ZrTi2Ag (P4/mmm)

ZrTi2Ag was modelled from ZrTi2Pd (P4/mmm) by replacing Pd by Ag.

Method
We optimised the atoms and lattice with plane-wave r2SCAN in our DFT code, keeping the symmetry. For comparison we relaxed it with PBEsol (our DFT code).

Computing times, on virtual CPUs of a shared AMD EPYC server
Method | k-points | One run
r2SCAN (our DFT code) | 12×12×5 | 32 s on 1 CPU
PBEsol (our DFT code) | 12×12×5 | 22 s on 1 CPU
MS-B86bl (VASP) | 12×12×5 | not given
r2SCAN+rVV10 (our DFT code) | 12×12×5 | 16 s on 1 CPU
HSE06 (our DFT code) | 10×10×4 | 65 s on 2 CPUs
HISS (our DFT code) | 10×10×4 | 74 s on 2 CPUs
RPA@r2SCAN (VASP) | n/a | not given
One run is the wall time to compute the 4-atom cell from scratch, at fixed geometry with those k-points, plus any analysis of its bands, orbitals and charges, which differs between methods. The RPA's time for a cell covers about twenty starts of its program, on the primitive cell and several k-meshes, which count as one run.

The plasma energy is the unscreened one, from the bands' slopes on the Fermi surface, which was sampled on a fine grid of its own, and not on the k-mesh. It is not the plasmon's energy, which is shifted by transitions between bands. Among metals that have been measured, Drude fits to optical data mostly come within 10% of such values for simple and noble metals. They are up to about 40% lower for transition metals and their compounds, and lower still for strongly correlated ones. The mean over directions is a root mean square. The resistivity is only the part that phonons cause in a perfect, ordered crystal, by the Boltzmann equation with harmonic phonons and no thermal expansion. In tests, half of 74 compounds measured 1.1 to 2 times r2SCAN's value, or 1.2 to 2.1 times PBEsol's, in part from their defects. A quarter measured more, carbides often several times as much, and a few about a third less than was computed. The mean over directions is the inverse of the mean conductivity, and is near a polycrystal's value.

Structure
The crystal is tetragonal, P4/mmm (No. 123), with a = 3.050 Å, c = 8.022 Å. Its sites are Ti 2h (1/2, 1/2, 0.262); Zr 1a (0, 0, 0); Ag 1b (0, 0, 1/2).

Properties
Property | r2SCAN | PBEsol
Formation energy (eV/atom) | 0.045 | 0.007
Volume per atom (Å³) | 18.65 | 18.03
Resistivity from phonons at 300 K (mean over directions), in μΩ cm | 46.5 | 39.2
Drude plasma energy (mean over directions), in eV | 3.03 | 3.21

It has no band gap in r2SCAN, and the states at the Fermi level are mainly Ti d. It has none in HSE06 or HISS either.

Stability
At 0 K, r2SCAN finds no imaginary vibration in a supercell of 128 atoms. In r2SCAN it is unstable against its elements. The RPA's numerical error is about 5 meV per atom in a crystal with a clear gap and 15 in one without, or at times three times that, so it doesn't resolve smaller differences. In RPA@r2SCAN (VASP), at the r2SCAN geometry, this crystal's formation energy from the elements is 0.033 eV/atom.